Relaxed structures: Ba3CaF8

One point defect at a time was put into Ba3CaF8: F vacancy; Ca-on-Ba antisite (site 1 of 2). The perfect cell has 24 atoms. Its lattice was held, and the atoms relaxed.

Ba3CaF8 (I4/mmm), relaxed in PBEsol+D3 (SIESTA):
{"group": "I4/mmm", "cell": {"a": 5.959, "c": 11.854}, "sites": [["Ba", "2a", 0, 0, 0], ["Ba", "4d", 0, 0.5, 0.25], ["Ca", "2b", 0, 0, 0.5], ["F", "16m", 0.2346, 0.2346, 0.3818]]}

A neutral F vacancy in Ba3CaF8 (I4/mmm), 24-atom cell, spin-polarized, relaxed in r2SCAN (VASP):
23
Lattice="-3.0071 -3.0071 -5.9893 -3.0071 -3.0071 5.9893 -6.0139 6.0139 0" pbc="T T T"
Ba -3.008 -3.008 -5.985
F -4.596 -1.416 -4.559
F -7.43 1.418 -4.559
F -7.571 -1.557 -1.45
F -4.435 -4.435 -1.415
F -4.357 -1.613 -1.398
F -4.427 1.587 -1.419
F -7.627 1.656 -1.398
Ca -9.016 -3.002 0.003
Ba -6.006 0.008 -0.008
Ca -3.073 -3.073 0.059
F -1.616 -1.616 1.337
F -4.428 -4.428 1.398
F -7.611 -1.598 1.373
F -4.438 -1.595 1.427
F -7.609 1.576 1.427
F -4.414 1.6 1.413
Ba -6.018 -2.99 2.995
Ba -9.004 -0.004 2.995
Ba -3 -0.005 2.99
Ba -6.019 3.014 2.99
F -4.623 -1.366 4.595
F -7.38 1.391 4.595

A neutral F vacancy in Ba3CaF8 (I4/mmm), 24-atom cell, spin-polarized, relaxed in PBEsol (GPAW) (doubtful: it relaxed to a cell whose proportions differ from the given one's by over 8%):
23
Lattice="-2.9957 -2.9957 -5.9704 -2.9957 -2.9957 5.9704 -5.9923 5.9923 0" pbc="T T T"
Ba -2.994 -2.994 -5.963
Ca -5.99 0.002 -5.966
F -4.576 -1.415 -4.54
F -7.408 1.416 -4.54
F -7.533 -1.541 -1.458
F -4.421 -4.421 -1.408
F -4.322 -1.608 -1.39
F -4.416 1.577 -1.42
F -7.6 1.67 -1.39
Ba -5.983 0.01 -0.011
Ca -3.069 -3.069 0.069
F -1.613 -1.613 1.31
F -4.409 -4.409 1.398
F -7.586 -1.593 1.36
F -4.429 -1.582 1.426
F -7.574 1.564 1.426
F -4.398 1.595 1.407
Ba -5.998 -2.974 2.983
Ba -8.967 -0.006 2.983
Ba -2.987 -0.008 2.981
Ba -6.001 3.005 2.981
F -4.612 -1.361 4.587
F -7.353 1.38 4.587

A neutral F vacancy in Ba3CaF8 (I4/mmm), 24-atom cell, spin-polarized, relaxed in PBEsol+D3 (SIESTA) (doubtful):
23
Lattice="-2.9794 -2.9794 -5.927 -2.9794 -2.9794 5.927 -5.9587 5.9587 0" pbc="T T T"
Ba -2.979 -2.979 -5.92
F -4.557 -1.398 -4.515
F -7.356 1.401 -4.515
F -4.394 -4.394 -1.391
F -7.51 -1.552 -1.436
F -4.301 -1.594 -1.381
F -4.38 1.578 -1.4
F -7.553 1.658 -1.381
Ca -8.934 -2.975 0.003
Ba -5.949 0.01 -0.01
Ca -3.052 -3.052 0.064
F -1.602 -1.602 1.29
F -4.389 -4.389 1.404
F -7.538 -1.58 1.359
F -4.399 -1.579 1.412
F -7.538 1.559 1.412
F -4.377 1.582 1.403
Ba -5.965 -2.959 2.962
Ba -8.918 -0.006 2.962
Ba -2.968 -0.007 2.957
Ba -5.966 2.99 2.957
F -4.573 -1.375 4.545
F -7.334 1.385 4.545

A neutral Ca-on-Ba antisite (site 1 of 2) in Ba3CaF8 (I4/mmm), 24-atom cell, relaxed in r2SCAN (VASP):
{"group": "Cmmm", "cell": {"a": 8.505, "b": 11.979, "c": 8.505}, "sites": [["Ba", "2c", 0, 0.5, 0.5], ["Ba", "8m", 0.25, 0.25, 0.2434], ["Ca", "2a", 0, 0, 0], ["Ca", "2b", 0, 0.5, 0], ["Ca", "2d", 0, 0, 0.5], ["F", "8n", 0, 0.1136, 0.2445], ["F", "8n", 0, 0.3826, 0.2297], ["F", "8p", 0.2464, 0.1122, 0], ["F", "8q", 0.2306, 0.119, 0.5]]}

A neutral Ca-on-Ba antisite (site 1 of 2) in Ba3CaF8 (I4/mmm), 24-atom cell, relaxed in PBEsol (GPAW) (doubtful: it relaxed to a cell whose proportions differ from the given one's by over 8%):
{"group": "Cmmm", "cell": {"a": 8.473, "b": 11.941, "c": 8.474}, "sites": [["Ba", "2c", 0, 0.5, 0.5], ["Ba", "8m", 0.25, 0.25, 0.243], ["Ca", "2a", 0, 0, 0], ["Ca", "2b", 0, 0.5, 0], ["Ca", "2d", 0, 0, 0.5], ["F", "8n", 0, 0.114, 0.2409], ["F", "8n", 0, 0.3824, 0.2315], ["F", "8p", 0.2493, 0.1124, 0], ["F", "8q", 0.2288, 0.1188, 0.5]]}

A neutral Ca-on-Ba antisite (site 1 of 2) in Ba3CaF8 (I4/mmm), 24-atom cell, relaxed in PBEsol+D3 (SIESTA):
{"group": "Cmmm", "cell": {"a": 8.427, "b": 11.854, "c": 8.427}, "sites": [["Ba", "2c", 0, 0.5, 0.5], ["Ba", "8m", 0.25, 0.25, 0.2435], ["Ca", "2a", 0, 0, 0], ["Ca", "2b", 0, 0.5, 0], ["Ca", "2d", 0, 0, 0.5], ["F", "8n", 0, 0.1138, 0.2432], ["F", "8n", 0, 0.3824, 0.2309], ["F", "8p", 0.248, 0.1123, 0], ["F", "8q", 0.2302, 0.1192, 0.5]]}
